Relaxed structures: Ge4SSeTe2

Hydrostatic pressure was applied to Ge4SSeTe2. The atoms and the lattice relaxed at each pressure.

Ge4SSeTe2 (R3m), relaxed in MS2 (VASP):
{"group": "R3m", "cell": {"a": 4.017, "c": 40.34}, "sites": [["Ge", "3a", 0, 0, 0.2416], ["Ge", "3a", 0, 0, 0.4948], ["Ge", "3a", 0, 0, 0.7536], ["Ge", "3a", 0, 0, 0.9973], ["S", "3a", 0, 0, 0.1317], ["Se", "3a", 0, 0, 0.875], ["Te", "3a", 0, 0, 0.3811], ["Te", "3a", 0, 0, 0.6249]]}

Ge4SSeTe2 (R3m), relaxed in HISS (our DFT code):
{"group": "R3m", "cell": {"a": 3.995, "c": 43.451}, "sites": [["Ge", "3a", 0, 0, 0.2398], ["Ge", "3a", 0, 0, 0.4932], ["Ge", "3a", 0, 0, 0.7511], ["Ge", "3a", 0, 0, 0.9946], ["S", "3a", 0, 0, 0.1342], ["Se", "3a", 0, 0, 0.8775], ["Te", "3a", 0, 0, 0.3829], ["Te", "3a", 0, 0, 0.6267]]}

Ge4SSeTe2 (R3m), at 1.5 GPa, relaxed in r2SCAN (our DFT code):
{"group": "R3m", "cell": {"a": 4.005, "c": 41.461}, "sites": [["Ge", "3a", 0, 0, 0.2404], ["Ge", "3a", 0, 0, 0.4938], ["Ge", "3a", 0, 0, 0.7526], ["Ge", "3a", 0, 0, 0.9959], ["S", "3a", 0, 0, 0.1331], ["Se", "3a", 0, 0, 0.876], ["Te", "3a", 0, 0, 0.3823], ["Te", "3a", 0, 0, 0.6258]]}

Ge4SSeTe2 (R3m), at 1.5 GPa, relaxed in PBEsol (our DFT code):
{"group": "R3m", "cell": {"a": 3.984, "c": 39.47}, "sites": [["Ge", "3a", 0, 0, 0.0019], ["Ge", "3a", 0, 0, 0.2444], ["Ge", "3a", 0, 0, 0.5051], ["Ge", "3a", 0, 0, 0.7588], ["S", "3a", 0, 0, 0.8691], ["Se", "3a", 0, 0, 0.1266], ["Te", "3a", 0, 0, 0.3758], ["Te", "3a", 0, 0, 0.6184]]}

Ge4SSeTe2 (R3m), at 1.5 GPa, relaxed in MS2 (VASP):
{"group": "R3m", "cell": {"a": 3.992, "c": 39.625}, "sites": [["Ge", "3a", 0, 0, 0.0021], ["Ge", "3a", 0, 0, 0.2455], ["Ge", "3a", 0, 0, 0.5048], ["Ge", "3a", 0, 0, 0.7581], ["S", "3a", 0, 0, 0.8689], ["Se", "3a", 0, 0, 0.1258], ["Te", "3a", 0, 0, 0.3756], ["Te", "3a", 0, 0, 0.6191]]}

Ge4SSeTe2 (R3m), at 1.5 GPa, relaxed in HISS (our DFT code):
{"group": "R3m", "cell": {"a": 3.978, "c": 41.954}, "sites": [["Ge", "3a", 0, 0, 0.0045], ["Ge", "3a", 0, 0, 0.248], ["Ge", "3a", 0, 0, 0.5064], ["Ge", "3a", 0, 0, 0.7599], ["S", "3a", 0, 0, 0.8666], ["Se", "3a", 0, 0, 0.1234], ["Te", "3a", 0, 0, 0.3738], ["Te", "3a", 0, 0, 0.6175]]}

Ge4SSeTe2 (R3m), at 3 GPa, relaxed in r2SCAN (our DFT code):
{"group": "R3m", "cell": {"a": 3.983, "c": 40.524}, "sites": [["Ge", "3a", 0, 0, 0.2407], ["Ge", "3a", 0, 0, 0.4942], ["Ge", "3a", 0, 0, 0.7535], ["Ge", "3a", 0, 0, 0.9966], ["S", "3a", 0, 0, 0.1325], ["Se", "3a", 0, 0, 0.8752], ["Te", "3a", 0, 0, 0.3821], ["Te", "3a", 0, 0, 0.6253]]}

Ge4SSeTe2 (R3m), at 3 GPa, relaxed in PBEsol (our DFT code):
{"group": "R3m", "cell": {"a": 3.96, "c": 38.922}, "sites": [["Ge", "3a", 0, 0, 0.0012], ["Ge", "3a", 0, 0, 0.2436], ["Ge", "3a", 0, 0, 0.5047], ["Ge", "3a", 0, 0, 0.7584], ["S", "3a", 0, 0, 0.8697], ["Se", "3a", 0, 0, 0.1273], ["Te", "3a", 0, 0, 0.3763], ["Te", "3a", 0, 0, 0.6187]]}

Ge4SSeTe2 (R3m), at 3 GPa, relaxed in MS2 (VASP):
{"group": "R3m", "cell": {"a": 3.969, "c": 39.061}, "sites": [["Ge", "3a", 0, 0, 0.2422], ["Ge", "3a", 0, 0, 0.4956], ["Ge", "3a", 0, 0, 0.7554], ["Ge", "3a", 0, 0, 0.9986], ["S", "3a", 0, 0, 0.1304], ["Se", "3a", 0, 0, 0.8733], ["Te", "3a", 0, 0, 0.3807], ["Te", "3a", 0, 0, 0.6238]]}

Ge4SSeTe2 (R3m), at 3 GPa, relaxed in HISS (our DFT code):
{"group": "R3m", "cell": {"a": 3.959, "c": 40.978}, "sites": [["Ge", "3a", 0, 0, 0.0039], ["Ge", "3a", 0, 0, 0.2472], ["Ge", "3a", 0, 0, 0.5061], ["Ge", "3a", 0, 0, 0.7596], ["S", "3a", 0, 0, 0.8672], ["Se", "3a", 0, 0, 0.1241], ["Te", "3a", 0, 0, 0.3742], ["Te", "3a", 0, 0, 0.6177]]}

Ge4SSeTe2 (R3m), at 4.5 GPa, relaxed in r2SCAN (our DFT code):
{"group": "R3m", "cell": {"a": 3.961, "c": 39.826}, "sites": [["Ge", "3a", 0, 0, 0.241], ["Ge", "3a", 0, 0, 0.4946], ["Ge", "3a", 0, 0, 0.7542], ["Ge", "3a", 0, 0, 0.9972], ["S", "3a", 0, 0, 0.1319], ["Se", "3a", 0, 0, 0.8745], ["Te", "3a", 0, 0, 0.3818], ["Te", "3a", 0, 0, 0.6248]]}

Ge4SSeTe2 (R3m), at 4.5 GPa, relaxed in PBEsol (our DFT code):
{"group": "R3m", "cell": {"a": 3.938, "c": 38.464}, "sites": [["Ge", "3a", 0, 0, 0.0006], ["Ge", "3a", 0, 0, 0.2428], ["Ge", "3a", 0, 0, 0.5043], ["Ge", "3a", 0, 0, 0.758], ["S", "3a", 0, 0, 0.8704], ["Se", "3a", 0, 0, 0.1281], ["Te", "3a", 0, 0, 0.3768], ["Te", "3a", 0, 0, 0.619]]}

Ge4SSeTe2 (R3m), at 4.5 GPa, relaxed in MS2 (VASP):
{"group": "R3m", "cell": {"a": 3.948, "c": 38.583}, "sites": [["Ge", "3a", 0, 0, 0.0007], ["Ge", "3a", 0, 0, 0.2437], ["Ge", "3a", 0, 0, 0.5039], ["Ge", "3a", 0, 0, 0.7574], ["S", "3a", 0, 0, 0.8704], ["Se", "3a", 0, 0, 0.1276], ["Te", "3a", 0, 0, 0.3767], ["Te", "3a", 0, 0, 0.6195]]}

Ge4SSeTe2 (R3m), at 4.5 GPa, relaxed in HISS (our DFT code):
{"group": "R3m", "cell": {"a": 3.94, "c": 40.237}, "sites": [["Ge", "3a", 0, 0, 0.2406], ["Ge", "3a", 0, 0, 0.4941], ["Ge", "3a", 0, 0, 0.7534], ["Ge", "3a", 0, 0, 0.9966], ["S", "3a", 0, 0, 0.1324], ["Se", "3a", 0, 0, 0.8754], ["Te", "3a", 0, 0, 0.3821], ["Te", "3a", 0, 0, 0.6254]]}

Ge4SSeTe2 (R3m), at 6 GPa, relaxed in r2SCAN (our DFT code):
{"group": "R3m", "cell": {"a": 3.942, "c": 39.264}, "sites": [["Ge", "3a", 0, 0, 0.2412], ["Ge", "3a", 0, 0, 0.4948], ["Ge", "3a", 0, 0, 0.7548], ["Ge", "3a", 0, 0, 0.9976], ["S", "3a", 0, 0, 0.1315], ["Se", "3a", 0, 0, 0.874], ["Te", "3a", 0, 0, 0.3817], ["Te", "3a", 0, 0, 0.6244]]}

Ge4SSeTe2 (R3m), at 6 GPa, relaxed in PBEsol (our DFT code):
{"group": "R3m", "cell": {"a": 3.917, "c": 38.067}, "sites": [["Ge", "3a", 0, 0, 0.2419], ["Ge", "3a", 0, 0, 0.5037], ["Ge", "3a", 0, 0, 0.7575], ["Ge", "3a", 0, 0, 0.9998], ["S", "3a", 0, 0, 0.8712], ["Se", "3a", 0, 0, 0.1291], ["Te", "3a", 0, 0, 0.3774], ["Te", "3a", 0, 0, 0.6194]]}

Ge4SSeTe2 (R3m), at 6 GPa, relaxed in MS2 (VASP):
{"group": "R3m", "cell": {"a": 3.925, "c": 38.21}, "sites": [["Ge", "3a", 0, 0, 0.2428], ["Ge", "3a", 0, 0, 0.4964], ["Ge", "3a", 0, 0, 0.7569], ["Ge", "3a", 0, 0, 0.9997], ["S", "3a", 0, 0, 0.1291], ["Se", "3a", 0, 0, 0.8718], ["Te", "3a", 0, 0, 0.3803], ["Te", "3a", 0, 0, 0.623]]}

Ge4SSeTe2 (R3m), at 6 GPa, relaxed in HISS (our DFT code):
{"group": "R3m", "cell": {"a": 3.921, "c": 39.673}, "sites": [["Ge", "3a", 0, 0, 0.2408], ["Ge", "3a", 0, 0, 0.4943], ["Ge", "3a", 0, 0, 0.754], ["Ge", "3a", 0, 0, 0.9969], ["S", "3a", 0, 0, 0.1321], ["Se", "3a", 0, 0, 0.8749], ["Te", "3a", 0, 0, 0.382], ["Te", "3a", 0, 0, 0.6251]]}
